Relaxed structures: NaLaTi2O6

In NaLaTi2O6, every La atom was replaced by Sc or Bi. Each began in the structure of NaLaTi2O6, and the atoms and the lattice relaxed within its symmetry.

NaLaTi2O6 (P4/mmm), unstable to distortion according to a learned potential, relaxed in vdW-DF-C09 (SIESTA):
{"group": "P4/mmm", "cell": {"a": 3.86, "c": 7.818}, "sites": [["La", "1a", 0, 0, 0], ["Na", "1b", 0, 0, 0.5], ["O", "1c", 0.5, 0.5, 0], ["O", "1d", 0.5, 0.5, 0.5], ["O", "4i", 0, 0.5, 0.2333], ["Ti", "2h", 0.5, 0.5, 0.2596]]}

NaScTi2O6 (P4/mmm), unstable to distortion according to a learned potential, relaxed in vdW-DF-C09 (SIESTA):
{"group": "P4/mmm", "cell": {"a": 3.8, "c": 7.629}, "sites": [["Na", "1b", 0, 0, 0.5], ["O", "1c", 0.5, 0.5, 0], ["O", "1d", 0.5, 0.5, 0.5], ["O", "4i", 0, 0.5, 0.2146], ["Sc", "1a", 0, 0, 0], ["Ti", "2h", 0.5, 0.5, 0.2501]]}

NaBiTi2O6 (P4/mmm), unstable to distortion according to a learned potential, relaxed in PBEsol (VASP):
{"group": "P4/mmm", "cell": {"a": 3.853, "c": 7.752}, "sites": [["Bi", "1a", 0, 0, 0], ["Na", "1b", 0, 0, 0.5], ["O", "1c", 0.5, 0.5, 0], ["O", "1d", 0.5, 0.5, 0.5], ["O", "4i", 0, 0.5, 0.2325], ["Ti", "2h", 0.5, 0.5, 0.2573]]}

NaBiTi2O6 (P4/mmm), unstable to distortion according to a learned potential, relaxed in vdW-DF-C09 (SIESTA):
{"group": "P4/mmm", "cell": {"a": 3.867, "c": 7.787}, "sites": [["Bi", "1a", 0, 0, 0], ["Na", "1b", 0, 0, 0.5], ["O", "1c", 0.5, 0.5, 0], ["O", "1d", 0.5, 0.5, 0.5], ["O", "4i", 0, 0.5, 0.2348], ["Ti", "2h", 0.5, 0.5, 0.2584]]}
